Mo2GaC (R3m)

Mo2GaC was modelled from Ta2GaC (R3m) by replacing Ta by Mo.

Method
The geometry is from r2SCAN (our DFT code, 500 eV cutoff) under symmetry constraints. Values from the hybrid HSE06 (our DFT code) follow a separate relaxation.

Computing times, on virtual CPUs of a shared AMD EPYC server
Method | k-points | One run
r2SCAN (our DFT code) | 15×15×15 | 1.7 min on 1 CPU
r2SCAN+SOC (our DFT code) | 15×15×15 | 91 s on 2 CPUs
HSE06 (our DFT code) | 12×12×12 | 47 s on 8 CPUs
PBEsol+DMFT (w2dynamics) | 16×16×16 | not given
One run is the wall time to compute the 4-atom cell from scratch, at fixed geometry with those k-points, plus any analysis of its bands, orbitals and charges, which differs between methods. DMFT's k-points and times are for primitive cells, which can have fewer atoms, and one run covers its bands and all the iterations of its loop.

The formation energy's elemental references include diamond-cubic C. The plasma energy is the unscreened one, from the bands' slopes on the Fermi surface, which was sampled on a fine grid of its own, and not on the k-mesh. It is not the plasmon's energy, which is shifted by transitions between bands. Among metals that have been measured, Drude fits to optical data mostly come within 10% of such values for simple and noble metals. They are up to about 40% lower for transition metals and their compounds, and lower still for strongly correlated ones. The mean over directions is a root mean square, and can be far from the value in any one direction: here the values in the basal plane and along c differ by a factor of up to 1.7. The resistivity is only the part that phonons cause in a perfect, ordered crystal, by the Boltzmann equation with harmonic phonons and no thermal expansion. In tests, half of 74 compounds measured 1.1 to 2 times r2SCAN's value, or 1.2 to 2.1 times PBEsol's, in part from their defects. A quarter measured more, carbides often several times as much, and a few about a third less than was computed. The mean over directions is the inverse of the mean conductivity, and is near a polycrystal's value. HSE06 tends to make a metal's bands too wide and its moments too large, so a GGA is often nearer to measurement.

Structure
The crystal is trigonal (R3m). Its primitive cell in extended XYZ format, in Å:
4
Lattice="-1.5121 2.619 0 1.5121 2.619 0 -1.5121 -0.873 -6.6369" pbc="T T T"
C -1.512 0.873 -5.444
Ga 0 3.492 -2.111
Mo -1.512 2.619 -0.011
Mo -1.512 2.619 -4.255

Properties
Formation energy (eV/atom): r2SCAN gives −0.152, HSE06 gives −0.147
Volume per atom (Å³): r2SCAN gives 13.14, HSE06 gives 13.00
Resistivity from phonons at 300 K (mean over directions), in μΩ cm: r2SCAN gives 18.6
Drude plasma energy (mean over directions), in eV: r2SCAN gives 5.07

It has no band gap in r2SCAN, and the states at the Fermi level are mainly Mo d. It has none in HSE06 either. VdW-DF2 in the program VASP disagrees on the volume per atom, giving 14.27 Å³. Dynamical mean-field theory (PBEsol+DMFT in w2dynamics; U = 3.2 eV and J = 0.53 eV on Mo d) describes the paramagnet at 600 K. Such results depend on U and J. The paramagnet is a Fermi liquid. It has a mass enhancement of 1.1 and no large unscreened d moment.

Experiment
A sample of this composition has been made, with a cell that fits P63/mmc (quoted by Ali et al., 2016).

Stability
At 0 K, r2SCAN finds no imaginary vibration in a supercell of 500 atoms.